Relaxed structures from a DFT study of Zn on Si's site in SiO2 (P3221)

They can include metastable forms and reference structures, such as a clean host or a free molecule. Learned potentials proposed many of the starting structures, and made any amorphous part.

A periodic cell (O48Si23Zn, charge +2, net moment 2 μB), relaxed in HSE06:
72
Lattice="-4.9196 -8.521 0 -9.8392 0 0 0 0 -10.8317" pbc="T T T"
Si -13.448 -6.269 -10.821
Si -11.001 -2.043 -10.789
O -11.974 -5.909 -10.313
O -6.966 -6 -10.199
O -9.505 -1.795 -10.179
O -4.561 -1.763 -10.242
O -6.987 -2.581 -9.822
O -9.456 -6.565 -9.733
O -4.544 -6.647 -9.561
O -2.121 -2.412 -9.546
Si -8.456 -2.532 -9.267
Si -10.97 -6.463 -9.178
Si -6.018 -6.414 -8.968
Si -3.621 -2.204 -9.013
O -11.387 -7.9 -8.661
O -8.934 -3.737 -8.39
O -6.564 -7.783 -8.287
O -4.146 -3.522 -8.279
O -10.942 -5.375 -7.953
O -3.659 -0.974 -7.922
O -5.975 -5.311 -7.789
O -8.477 -1.279 -7.801
O -8.637 -0.094 -7.846
Si -10.004 -4.284 -7.27
Si -7.531 -8.462 -7.218
Zn -10.469 -8.393 -7.146
Si -5.125 -4.111 -7.136
O -10.851 -3.046 -6.69
O -8.633 -7.431 -6.561
O -6.114 -2.98 -6.571
O -9.12 -4.897 -6.074
O -1.772 -0.64 -6.053
O -4.198 -4.61 -5.895
O -6.605 -0.507 -5.793
Si -1.171 -2.017 -5.458
Si -8.668 -6.264 -5.387
Si -6.204 -1.945 -5.303
O -7.202 -6.122 -4.763
O -9.609 -1.704 -4.759
O -4.71 -1.866 -4.646
O -12.101 -5.661 -4.463
Si -3.79 -5.254 -4.511
O -2.207 -2.627 -4.363
O -9.724 -6.771 -4.298
O -7.188 -2.586 -4.198
O -4.709 -6.489 -4.081
Si -8.643 -2.271 -3.593
Si -3.601 -2.342 -3.639
Si -11.089 -6.495 -3.495
Si -6.239 -6.542 -3.549
O -4.118 -3.993 -3.239
O -6.639 -7.989 -2.99
O -11.723 -7.876 -3.009
O -9.267 -3.645 -3.033
O -6.259 -5.394 -2.394
O -3.454 -1.367 -2.374
O -8.553 -1.209 -2.381
O -10.839 -5.564 -2.209
Si -5.156 -4.371 -1.851
Si -2.594 -0.099 -1.78
Si -7.625 -0.029 -1.802
Si -9.96 -4.306 -1.745
O -5.814 -3.008 -1.367
O -13.474 -7.468 -1.062
O -8.4 -7.435 -1.145
O -10.931 -3.243 -1.013
O -4.18 -4.949 -0.746
O -8.813 -4.808 -0.724
O -6.57 -0.616 -0.723
O -1.621 -0.673 -0.639
Si -8.409 -6.226 -0.054
Si -5.974 -1.965 -0.133

A periodic cell (O48Si23Zn, charge +1, net moment 1 μB), relaxed in HSE06:
72
Lattice="-4.9196 -8.521 0 -9.8392 0 0 0 0 -10.8317" pbc="T T T"
Si -13.396 -6.231 -10.796
Si -10.959 -2.063 -10.813
O -11.901 -5.852 -10.345
O -6.947 -5.982 -10.199
O -9.476 -1.87 -10.205
O -4.572 -1.758 -10.226
O -7.002 -2.681 -9.836
O -9.431 -6.634 -9.721
O -2.124 -2.502 -9.64
O -4.502 -6.497 -9.517
Si -10.946 -6.488 -9.194
Si -8.46 -2.551 -9.192
Si -3.578 -2.186 -9.029
Si -5.999 -6.343 -8.941
O -11.508 -7.909 -8.806
O -8.982 -3.889 -8.498
O -6.511 -7.707 -8.259
O -4.114 -3.504 -8.285
O -3.501 -0.987 -7.967
O -10.953 -5.482 -7.896
O -8.915 -0.339 -7.92
O -6.009 -5.203 -7.779
O -8.336 -1.526 -7.825
Si -9.993 -4.34 -7.299
Si -7.495 -8.435 -7.218
Zn -11.82 -8.293 -7.114
Si -5.121 -4.02 -7.145
O -10.84 -3.079 -6.745
O -6.041 -2.831 -6.569
O -8.515 -7.395 -6.535
O -9.127 -4.893 -6.059
O -1.69 -0.636 -6.074
O -4.213 -4.563 -5.895
Si -10.966 -2.035 -5.519
O -6.706 -0.425 -5.497
Si -8.658 -6.275 -5.393
Si -6.168 -1.884 -5.241
O -9.565 -1.778 -4.788
O -7.235 -6.043 -4.679
O -4.676 -1.786 -4.601
O -12.117 -5.701 -4.518
Si -3.792 -5.226 -4.528
O -2.183 -2.639 -4.422
O -9.727 -6.783 -4.302
O -7.119 -2.634 -4.168
O -4.718 -6.453 -4.098
Si -3.543 -2.326 -3.653
Si -8.59 -2.289 -3.605
Si -11.089 -6.493 -3.515
Si -6.238 -6.511 -3.527
O -4.089 -3.973 -3.259
O -6.594 -7.972 -2.975
O -9.168 -3.669 -3.021
O -11.712 -7.84 -2.932
O -6.207 -5.388 -2.352
O -3.365 -1.382 -2.37
O -8.547 -1.18 -2.426
O -10.866 -5.507 -2.272
Si -5.102 -4.351 -1.848
Si -9.94 -4.302 -1.767
Si -2.537 -0.099 -1.765
Si -7.632 -0.031 -1.762
O -5.771 -3 -1.364
O -8.364 -7.446 -1.14
O -10.912 -3.2 -1.111
O -13.471 -7.479 -0.987
O -4.091 -4.93 -0.78
O -8.849 -4.853 -0.717
O -6.596 -0.662 -0.7
O -1.568 -0.657 -0.616
Si -5.992 -2.004 -0.09
Si -8.393 -6.245 -0.035

A periodic cell (O48Si23Zn, net moment 2 μB), relaxed in HSE06:
72
Lattice="-4.9196 -8.521 0 -9.8392 0 0 0 0 -10.8317" pbc="T T T"
Si -8.508 -6.269 -10.814
Si -3.612 -6.236 -10.812
O -11.99 -5.997 -10.186
O -9.518 -1.873 -10.224
O -4.647 -1.727 -10.185
O -7.081 -5.985 -10.127
O -9.529 -6.774 -9.678
O -7.086 -2.592 -9.711
O -2.18 -2.498 -9.714
O -4.615 -6.709 -9.643
Si -8.561 -2.47 -9.066
Si -3.618 -2.225 -9.05
Si -11.003 -6.596 -9.05
Si -6.054 -6.45 -8.972
O -11.455 -8.076 -8.58
O -9.128 -3.896 -8.545
O -4.129 -3.591 -8.371
O -6.537 -7.84 -8.323
O -3.507 -1.102 -7.902
O -10.964 -5.563 -7.803
O -5.992 -5.313 -7.819
O -8.565 -1.551 -7.761
Zn -12.782 -8.478 -7.326
Si -10.005 -4.382 -7.273
Si -5.074 -4.147 -7.195
Si -2.561 -0.003 -7.213
O -13.576 -7.013 -6.687
O -10.891 -3.189 -6.641
O -6.02 -2.952 -6.626
O -8.428 -7.428 -6.522
O -9.044 -4.922 -6.094
O -1.634 -0.688 -6.087
O -4.204 -4.623 -5.916
O -6.557 -0.485 -5.805
Si -10.955 -2.08 -5.472
Si -8.543 -6.282 -5.4
Si -3.659 -6.062 -5.406
Si -6.018 -2 -5.34
O -12.018 -5.94 -4.781
O -9.515 -1.814 -4.802
O -7.112 -5.994 -4.725
O -4.556 -1.797 -4.738
O -9.58 -6.775 -4.268
O -2.107 -2.575 -4.296
O -4.619 -6.656 -4.246
O -7.064 -2.438 -4.213
Si -11.036 -6.51 -3.634
Si -6.071 -6.467 -3.589
Si -8.552 -2.256 -3.594
Si -3.526 -2.295 -3.598
O -11.589 -7.888 -3
O -9.032 -3.651 -2.959
O -6.538 -7.865 -2.949
O -4.069 -3.651 -2.934
O -10.92 -5.419 -2.455
O -3.435 -1.151 -2.469
O -8.519 -1.122 -2.451
O -6.007 -5.35 -2.432
Si -12.492 -8.505 -1.807
Si -7.454 -8.52 -1.798
Si -9.98 -4.288 -1.812
Si -5.044 -4.234 -1.789
O -10.939 -3.157 -1.19
O -5.973 -3.07 -1.195
O -13.402 -7.356 -1.143
O -8.393 -7.402 -1.127
O -9.041 -4.912 -0.665
O -6.635 -0.62 -0.659
O -1.594 -0.634 -0.658
O -4.137 -4.854 -0.614
Si -10.98 -2.042 -0.026
Si -6.097 -1.989 -0.003

A periodic cell (O48Si23Zn, charge -2), relaxed in HSE06:
72
Lattice="-4.9196 -8.521 0 -9.8392 0 0 0 0 -10.8317" pbc="T T T"
Si -13.401 -6.241 -10.807
Si -8.474 -6.247 -10.813
Si -6.141 -1.997 -10.753
O -9.524 -1.908 -10.261
O -11.924 -5.974 -10.25
O -7.029 -5.968 -10.154
O -4.664 -1.747 -10.155
O -9.478 -6.73 -9.679
O -2.202 -2.53 -9.745
O -4.579 -6.644 -9.629
O -7.133 -2.542 -9.62
Si -10.994 -6.672 -9.08
Si -6.016 -6.407 -8.957
Si -8.627 -2.384 -8.972
Si -3.618 -2.234 -9.035
O -11.487 -8.097 -8.712
O -9.148 -3.883 -8.558
O -6.527 -7.803 -8.342
O -4.114 -3.579 -8.317
O -3.449 -1.085 -7.93
O -10.949 -5.598 -7.84
O -6.016 -5.256 -7.826
O -8.795 -1.46 -7.736
Si -10.016 -4.408 -7.304
Zn -12.618 -8.52 -7.221
Si -2.508 0.001 -7.222
Si -5.096 -4.112 -7.138
O -13.717 -7.06 -6.708
O -10.936 -3.263 -6.618
O -6.03 -2.923 -6.603
O -8.367 -7.432 -6.515
O -9.037 -4.941 -6.123
O -1.611 -0.718 -6.099
O -4.229 -4.638 -5.883
O -6.569 -0.424 -5.729
Si -3.708 -6.138 -5.471
Si -10.937 -2.113 -5.486
Si -8.538 -6.287 -5.407
Si -6.075 -1.85 -5.363
O -12.053 -5.983 -4.824
O -9.5 -1.878 -4.813
O -4.559 -1.793 -4.764
O -7.123 -5.992 -4.697
O -9.584 -6.775 -4.287
O -2.11 -2.554 -4.289
O -4.605 -6.614 -4.183
O -7.005 -2.547 -4.193
Si -11.061 -6.525 -3.689
Si -6.063 -6.445 -3.57
Si -8.482 -2.279 -3.636
Si -3.554 -2.274 -3.63
O -9.009 -3.645 -2.96
O -11.555 -7.853 -2.93
O -6.521 -7.853 -2.935
O -4.099 -3.599 -2.897
O -10.919 -5.394 -2.534
O -8.499 -1.115 -2.506
O -3.447 -1.121 -2.496
O -6.029 -5.334 -2.4
Si -9.974 -4.296 -1.85
Si -5.053 -4.224 -1.761
Si -7.569 0 -1.805
Si -2.531 0 -1.806
O -10.949 -3.185 -1.212
O -13.417 -7.403 -1.107
O -8.366 -7.398 -1.118
O -5.998 -3.124 -1.08
O -9.022 -4.922 -0.713
O -6.64 -0.669 -0.678
O -1.605 -0.669 -0.674
O -4.092 -4.875 -0.649
Si -10.982 -2.076 -0.04

A periodic cell (O48Si23Zn, charge +4), relaxed in HSE06:
72
Lattice="-4.9196 -8.521 0 -9.8392 0 0 0 0 -10.8317" pbc="T T T"
Si -8.551 -6.271 -10.737
O -9.605 -2.109 -10.403
O -12.151 -5.908 -10.195
O -7.13 -2.906 -10.135
O -4.795 -1.706 -10.071
O -7.215 -5.906 -9.953
Si -8.651 -3.309 -9.965
O -4.728 -6.699 -9.78
O -9.7 -6.793 -9.739
O -2.261 -2.443 -9.642
Si -11.133 -6.426 -9.11
Si -6.066 -6.474 -8.958
Si -3.716 -2.257 -9.018
O -9.039 -3.914 -8.553
O -11.519 -7.979 -8.479
O -6.575 -7.905 -8.409
O -4.189 -3.6 -8.303
O -10.997 -5.488 -7.824
O -3.635 -1.053 -7.844
O -5.857 -5.511 -7.685
O -12.724 -8.053 -7.568
Si -9.992 -4.316 -7.305
Zn -10.109 -8.486 -7.168
Si -2.494 -0.008 -7.227
Si -5.062 -4.242 -7.116
O -7.759 -0.688 -7.042
O -10.846 -3.088 -6.729
O -8.524 -7.467 -6.566
O -6.118 -3.138 -6.558
O -9.051 -4.905 -6.141
O -1.605 -0.634 -6.083
O -6.65 -0.617 -6.005
O -4.058 -4.595 -5.89
Si -10.973 -2.062 -5.494
Si -8.595 -6.244 -5.408
Si -6.215 -2.14 -5.321
O -7.142 -6.064 -4.785
O -9.591 -1.869 -4.732
O -4.769 -1.72 -4.745
Si -3.7 -5.176 -4.458
O -9.688 -6.779 -4.362
O -2.268 -2.551 -4.442
O -12.012 -5.569 -4.283
O -7.19 -2.606 -4.173
O -4.651 -6.383 -4.025
Si -3.634 -2.203 -3.706
Si -6.195 -6.429 -3.535
Si -8.637 -2.293 -3.521
Si -10.987 -6.516 -3.445
O -4.124 -3.852 -3.296
O -11.603 -7.93 -3.019
O -6.598 -7.859 -2.945
O -9.128 -3.658 -2.811
O -3.51 -1.171 -2.491
O -6.272 -5.24 -2.419
O -8.557 -1.141 -2.418
O -10.613 -5.7 -2.089
Si -5.139 -4.228 -1.912
Si -12.535 -8.505 -1.822
Si -7.532 -8.503 -1.806
Si -10.069 -4.263 -1.683
O -5.707 -2.805 -1.498
O -13.439 -7.312 -1.239
O -11.223 -3.269 -1.18
O -8.391 -7.282 -1.132
O -4.196 -4.824 -0.779
O -1.72 -0.657 -0.654
O -6.714 -0.575 -0.611
O -9.047 -4.624 -0.31
Si -6.093 -1.976 -0.153
Si -3.723 -6.209 -0.091
Si -1.312 -2.082 -0.059

A periodic cell (O48Si23Zn, charge -1, net moment 1 μB), relaxed in HSE06:
72
Lattice="-4.9196 -8.521 0 -9.8392 0 0 0 0 -10.8317" pbc="T T T"
Si -8.499 -6.262 -10.811
Si -13.429 -6.229 -10.828
Si -6.114 -2.008 -10.804
O -11.957 -5.942 -10.253
O -9.526 -1.862 -10.205
O -4.652 -1.749 -10.178
O -7.065 -5.979 -10.134
O -9.522 -6.77 -9.687
O -7.099 -2.577 -9.666
O -2.189 -2.513 -9.718
O -4.597 -6.649 -9.645
Si -11.023 -6.61 -9.095
Si -6.035 -6.424 -8.966
Si -8.571 -2.42 -9.011
Si -3.621 -2.231 -9.039
O -11.557 -8.052 -8.711
O -9.135 -3.872 -8.541
O -6.522 -7.82 -8.332
O -4.129 -3.581 -8.332
O -3.48 -1.085 -7.923
O -10.958 -5.571 -7.843
O -6.001 -5.293 -7.813
O -8.606 -1.497 -7.727
Si -10.015 -4.393 -7.289
Si -5.093 -4.127 -7.154
Zn -7.659 -0.001 -7.22
Si -2.531 0 -7.22
O -13.533 -7.029 -6.72
O -10.919 -3.224 -6.632
O -6.034 -2.947 -6.597
O -8.401 -7.434 -6.521
O -9.052 -4.94 -6.11
O -1.605 -0.7 -6.107
O -4.214 -4.651 -5.903
O -6.636 -0.469 -5.729
Si -10.952 -2.097 -5.475
Si -8.542 -6.289 -5.404
Si -3.654 -6.106 -5.436
Si -6.098 -1.908 -5.345
O -12.021 -5.952 -4.781
O -9.512 -1.874 -4.801
O -4.596 -1.751 -4.752
O -7.112 -6.006 -4.724
O -9.573 -6.772 -4.265
O -2.139 -2.542 -4.305
O -4.61 -6.663 -4.242
O -7.031 -2.578 -4.187
Si -11.035 -6.513 -3.64
Si -6.062 -6.476 -3.596
Si -8.504 -2.29 -3.615
Si -3.574 -2.26 -3.63
O -6.529 -7.877 -2.954
O -11.553 -7.861 -2.937
O -9.023 -3.656 -2.94
O -4.113 -3.614 -2.949
O -10.921 -5.399 -2.476
O -8.496 -1.122 -2.494
O -3.454 -1.135 -2.473
O -6.012 -5.366 -2.429
Si -9.979 -4.285 -1.811
Si -5.057 -4.234 -1.803
Si -7.567 0 -1.805
Si -2.535 0.001 -1.804
O -10.934 -3.151 -1.186
O -13.415 -7.395 -1.119
O -8.377 -7.387 -1.135
O -5.997 -3.115 -1.144
O -9.042 -4.91 -0.661
O -4.108 -4.862 -0.668
O -6.639 -0.659 -0.668
O -1.609 -0.641 -0.653
Si -10.98 -2.044 -0.016

A periodic cell (O48Si23Zn, charge +2), relaxed in HSE06:
72
Lattice="-4.9196 -8.521 0 -9.8392 0 0 0 0 -10.8317" pbc="T T T"
Si -10.96 -2.008 -10.742
O -12.042 -5.964 -10.272
O -7.072 -6.071 -10.153
O -4.588 -1.77 -10.246
O -9.489 -1.72 -10.149
O -7.019 -2.661 -9.931
O -9.541 -6.778 -9.74
O -4.618 -6.577 -9.57
O -2.125 -2.382 -9.524
Si -10.996 -6.437 -9.182
Si -8.374 -2.291 -9.158
Si -3.636 -2.198 -9.024
Si -6.076 -6.399 -8.938
O -11.403 -7.992 -8.615
O -12.868 -8.331 -8.446
O -8.919 -3.548 -8.327
O -4.156 -3.507 -8.267
O -6.545 -7.776 -8.221
O -10.855 -5.387 -7.971
O -8.028 -1.078 -8.01
O -3.69 -0.943 -7.928
O -6.044 -5.261 -7.793
Si -9.954 -4.222 -7.283
Si -7.523 -8.471 -7.185
Si -5.161 -4.085 -7.139
Zn -10.346 -8.512 -7.047
O -10.918 -3.093 -6.67
O -6.107 -2.925 -6.566
O -8.641 -7.436 -6.538
O -9.096 -4.885 -6.09
O -1.815 -0.68 -6.015
O -4.246 -4.628 -5.906
O -6.558 -0.458 -5.707
Si -8.679 -6.245 -5.372
Si -1.188 -2.058 -5.445
Si -6.215 -1.93 -5.267
O -7.212 -6.127 -4.752
O -9.627 -1.758 -4.746
O -4.713 -1.884 -4.616
O -12.129 -5.693 -4.516
Si -3.82 -5.28 -4.534
O -9.738 -6.735 -4.28
O -2.212 -2.68 -4.345
O -7.201 -2.599 -4.186
O -4.727 -6.514 -4.077
Si -3.6 -2.382 -3.627
Si -8.655 -2.292 -3.572
Si -6.254 -6.569 -3.539
Si -11.125 -6.478 -3.503
O -4.133 -4.037 -3.263
O -6.659 -8.017 -2.991
O -11.74 -7.858 -2.985
O -9.24 -3.666 -2.969
O -6.277 -5.427 -2.376
O -3.438 -1.426 -2.352
O -8.572 -1.202 -2.389
O -10.938 -5.51 -2.233
Si -5.168 -4.386 -1.882
Si -2.6 -0.142 -1.776
Si -7.644 -0.034 -1.794
Si -10.005 -4.309 -1.711
O -5.789 -2.996 -1.435
O -8.448 -7.496 -1.165
O -13.513 -7.488 -1.046
O -10.927 -3.22 -0.964
O -4.181 -4.941 -0.77
O -8.932 -4.915 -0.672
O -6.582 -0.619 -0.72
O -1.623 -0.66 -0.618
Si -5.995 -2 -0.165
Si -8.482 -6.324 -0.048
Si -3.683 -6.274 -0.002

A periodic cell (O48Si23Zn, charge +1, net moment 3 μB), relaxed in HSE06:
72
Lattice="-4.9196 -8.521 0 -9.8392 0 0 0 0 -10.8317" pbc="T T T"
O -11.971 -6.055 -10.26
O -9.554 -1.881 -10.257
O -6.988 -5.982 -10.201
O -4.663 -1.698 -10.168
O -9.435 -6.667 -9.685
O -7.086 -2.546 -9.663
O -2.2 -2.538 -9.731
O -4.55 -6.706 -9.57
Si -10.907 -6.45 -9.142
Si -8.588 -2.482 -9.141
Si -6.037 -6.457 -8.98
Si -3.627 -2.224 -9.048
O -11.493 -7.962 -8.713
O -9.067 -3.826 -8.424
O -4.156 -3.585 -8.377
O -6.54 -7.843 -8.346
O -8.79 -1.327 -7.936
O -3.495 -1.093 -7.917
O -10.955 -5.51 -7.846
O -6.009 -5.325 -7.827
Si -10.011 -4.351 -7.201
Si -5.114 -4.136 -7.208
Zn -7.587 -0.029 -7.161
Si -2.553 0.001 -7.216
O -10.927 -3.18 -6.607
O -6.048 -2.988 -6.591
O -8.418 -7.41 -6.546
O -13.727 -7.154 -6.537
O -1.623 -0.674 -6.086
O -9.079 -4.94 -6.045
O -4.145 -4.7 -6.015
O -6.484 -0.479 -5.807
Si -8.542 -6.308 -5.384
Si -10.954 -2.055 -5.435
Si -3.67 -6.04 -5.291
Si -6.032 -1.926 -5.343
O -9.462 -1.824 -4.866
O -12.002 -5.99 -4.777
O -4.53 -1.845 -4.765
O -7.107 -6.009 -4.72
O -9.565 -6.824 -4.255
O -4.623 -6.646 -4.168
O -7.009 -2.523 -4.19
O -2.078 -2.536 -4.234
Si -11.009 -6.552 -3.61
Si -6.115 -6.484 -3.55
Si -8.499 -2.279 -3.642
Si -3.543 -2.304 -3.593
O -6.564 -7.905 -2.963
O -9.051 -3.655 -3.013
O -11.589 -7.887 -2.941
O -4.078 -3.683 -2.939
O -10.894 -5.44 -2.45
O -8.527 -1.146 -2.486
O -6.038 -5.377 -2.387
O -3.495 -1.172 -2.439
Si -9.967 -4.276 -1.85
Si -5.056 -4.248 -1.787
Si -7.609 -0.014 -1.808
Si -2.579 -0.013 -1.81
O -8.405 -7.367 -1.164
O -10.947 -3.163 -1.214
O -5.976 -3.089 -1.163
O -13.472 -7.411 -1.129
O -8.998 -4.847 -0.678
O -4.143 -4.878 -0.613
O -6.692 -0.637 -0.631
O -1.647 -0.631 -0.646
Si -1.201 -2.052 -0.06
Si -3.643 -6.268 0.001
Si -8.429 -6.213 -0.044
Si -6.094 -1.987 -0.003

A periodic cell (O48Si23Zn, charge +3, net moment 1 μB), relaxed in DD-RSH-CAM:
72
Lattice="-4.9196 -8.521 0 -9.8392 0 0 0 0 -10.8317" pbc="T T T"
Si -10.916 -2.017 -10.711
O -12.123 -5.959 -10.237
O -4.625 -1.777 -10.188
O -7.164 -6.116 -10.039
O -7.068 -2.581 -9.984
O -9.514 -1.636 -10.041
O -9.631 -6.832 -9.767
O -4.695 -6.644 -9.692
O -2.129 -2.334 -9.539
Si -11.023 -6.355 -9.207
Si -8.349 -2.195 -9.132
Si -3.613 -2.183 -9.035
Si -6.068 -6.425 -8.943
O -11.451 -7.852 -8.508
O -12.792 -8.242 -8.381
O -8.867 -3.414 -8.266
O -6.51 -7.751 -8.153
O -4.105 -3.454 -8.23
O -10.79 -5.267 -8.083
O -7.838 -1.027 -8.011
O -3.645 -0.926 -7.947
O -5.921 -5.27 -7.847
Si -9.887 -4.186 -7.309
Si -7.474 -8.486 -7.171
Si -5.092 -4.111 -7.169
Zn -5.287 -0.034 -7.225
O -10.852 -3.152 -6.59
O -6.076 -2.963 -6.603
O -8.624 -7.52 -6.495
O -9.026 -4.962 -6.217
O -1.792 -0.747 -6.052
O -4.268 -4.59 -5.882
O -6.527 -0.561 -5.82
Si -8.713 -6.272 -5.405
Si -1.237 -2.106 -5.421
Si -6.238 -2.126 -5.272
O -7.318 -6.149 -4.687
O -9.755 -1.801 -4.614
O -4.851 -1.841 -4.554
Si -3.886 -5.239 -4.507
O -9.876 -6.689 -4.42
O -12.224 -5.65 -4.425
O -2.37 -2.671 -4.434
O -7.338 -2.629 -4.296
O -4.824 -6.437 -4.092
Si -3.679 -2.364 -3.623
Si -6.315 -6.529 -3.513
Si -11.157 -6.423 -3.507
Si -8.711 -2.301 -3.525
O -4.206 -3.985 -3.272
O -11.71 -7.829 -3.026
O -6.676 -7.961 -2.945
O -9.205 -3.648 -2.862
O -6.309 -5.374 -2.389
O -3.44 -1.389 -2.409
O -8.462 -1.192 -2.424
O -10.886 -5.493 -2.253
Si -5.187 -4.385 -1.879
Si -2.573 -0.166 -1.774
Si -7.562 -0.028 -1.826
Si -9.958 -4.346 -1.65
O -5.742 -3.006 -1.386
O -8.398 -7.585 -1.071
O -13.415 -7.511 -1.068
O -4.191 -5.017 -0.847
O -10.813 -3.286 -0.829
O -6.499 -0.622 -0.786
O -8.92 -5.031 -0.667
O -1.576 -0.764 -0.706
Si -5.986 -1.986 -0.167
Si -8.503 -6.405 -0.001
Si -3.703 -6.313 -0.047

A periodic cell (O48Si23Zn, charge +2, net moment 2 μB), relaxed in DD-RSH-CAM:
72
Lattice="-4.9196 -8.521 0 -9.8392 0 0 0 0 -10.8317" pbc="T T T"
Si -13.454 -6.302 -10.824
Si -11.006 -2.08 -10.782
O -12.018 -5.924 -10.28
O -4.621 -1.776 -10.189
O -7.008 -6.02 -10.146
O -9.557 -1.805 -10.123
O -7.043 -2.557 -9.874
O -9.503 -6.547 -9.81
O -4.589 -6.653 -9.608
O -2.176 -2.389 -9.587
Si -8.469 -2.502 -9.259
Si -10.97 -6.434 -9.188
Si -6.017 -6.391 -8.96
Si -3.635 -2.167 -9.006
O -11.358 -7.828 -8.61
O -8.901 -3.681 -8.354
O -6.55 -7.715 -8.221
O -4.128 -3.438 -8.207
O -10.886 -5.312 -8.024
O -3.632 -0.913 -7.968
O -8.624 -0.113 -7.86
O -5.896 -5.27 -7.828
O -8.418 -1.265 -7.84
Si -9.961 -4.28 -7.281
Si -7.512 -8.454 -7.214
Zn -10.412 -8.393 -7.157
Si -5.093 -4.096 -7.118
O -10.803 -3.091 -6.645
O -8.605 -7.475 -6.509
O -6.097 -3.021 -6.529
O -9.092 -4.958 -6.135
O -1.766 -0.702 -6.114
O -4.191 -4.607 -5.883
O -6.572 -0.557 -5.858
Si -1.204 -2.05 -5.464
Si -8.687 -6.286 -5.386
Si -6.23 -1.965 -5.31
O -7.271 -6.142 -4.698
O -9.702 -1.72 -4.702
O -4.791 -1.887 -4.578
Si -3.824 -5.229 -4.493
O -9.8 -6.736 -4.358
O -12.163 -5.654 -4.402
O -2.295 -2.626 -4.432
O -7.269 -2.554 -4.256
O -4.768 -6.43 -4.089
Si -3.635 -2.343 -3.645
Si -8.675 -2.238 -3.593
Si -11.109 -6.461 -3.495
Si -6.265 -6.515 -3.527
O -4.133 -3.983 -3.236
O -6.624 -7.949 -2.952
O -11.71 -7.823 -2.972
O -9.257 -3.583 -2.975
O -6.254 -5.366 -2.4
O -3.413 -1.357 -2.42
O -8.522 -1.159 -2.432
O -10.796 -5.53 -2.249
Si -5.136 -4.388 -1.856
Si -2.561 -0.123 -1.789
Si -7.593 -0.03 -1.809
Si -9.916 -4.317 -1.734
O -5.751 -3.047 -1.319
O -8.337 -7.492 -1.098
O -13.421 -7.52 -1.011
O -10.863 -3.312 -0.931
O -4.168 -5.031 -0.808
O -8.762 -4.88 -0.789
O -6.548 -0.675 -0.783
O -1.597 -0.76 -0.702
Si -8.401 -6.259 -0.063
Si -5.982 -1.988 -0.136

A periodic cell (O48Si23Zn, charge +1, net moment 1 μB), relaxed in DD-RSH-CAM:
72
Lattice="-4.9196 -8.521 0 -9.8392 0 0 0 0 -10.8317" pbc="T T T"
Si -13.403 -6.255 -10.81
Si -10.966 -2.118 -10.813
O -11.944 -5.853 -10.332
O -9.531 -1.902 -10.155
O -4.646 -1.757 -10.153
O -6.994 -5.992 -10.129
O -7.055 -2.691 -9.932
O -9.482 -6.609 -9.773
O -2.191 -2.489 -9.697
O -4.544 -6.486 -9.575
Si -10.962 -6.451 -9.212
Si -8.453 -2.537 -9.208
Si -3.585 -2.131 -9.024
Si -5.987 -6.297 -8.926
O -11.52 -7.845 -8.8
O -8.952 -3.837 -8.47
O -6.468 -7.605 -8.161
O -4.077 -3.382 -8.182
O -3.426 -0.888 -8.055
O -10.908 -5.432 -7.958
O -8.995 -0.379 -7.954
O -8.229 -1.448 -7.945
O -5.925 -5.126 -7.833
Si -9.948 -4.346 -7.314
Zn -11.763 -8.414 -7.163
Si -7.442 -8.42 -7.21
Si -5.086 -3.981 -7.114
O -10.781 -3.132 -6.692
O -6.042 -2.851 -6.521
O -8.453 -7.463 -6.445
O -9.085 -4.969 -6.134
O -1.657 -0.708 -6.139
O -4.225 -4.544 -5.872
Si -10.974 -2.072 -5.518
O -6.728 -0.487 -5.519
Si -8.684 -6.306 -5.384
Si -6.202 -1.918 -5.211
O -9.622 -1.812 -4.735
O -7.337 -6.044 -4.58
Si -3.834 -5.197 -4.507
O -2.245 -2.625 -4.473
O -4.738 -1.823 -4.55
O -9.832 -6.758 -4.383
O -12.192 -5.689 -4.448
O -7.176 -2.633 -4.168
O -4.799 -6.383 -4.115
Si -3.563 -2.314 -3.661
Si -8.617 -2.279 -3.586
Si -11.126 -6.477 -3.522
Si -6.275 -6.461 -3.495
O -4.088 -3.952 -3.256
O -9.178 -3.625 -2.963
O -6.582 -7.907 -2.923
O -11.732 -7.801 -2.917
O -8.523 -1.155 -2.451
O -6.204 -5.334 -2.354
O -3.33 -1.342 -2.433
O -10.813 -5.511 -2.308
Si -5.073 -4.351 -1.859
Si -9.908 -4.339 -1.754
Si -2.497 -0.114 -1.767
Si -7.613 -0.037 -1.771
O -5.671 -3.009 -1.331
O -8.293 -7.511 -1.057
O -10.866 -3.298 -1.032
O -13.422 -7.524 -0.947
O -4.081 -5.003 -0.845
O -8.807 -4.936 -0.774
O -6.576 -0.707 -0.762
O -1.53 -0.76 -0.698
Si -5.995 -2.016 -0.103
Si -8.385 -6.278 -0.023
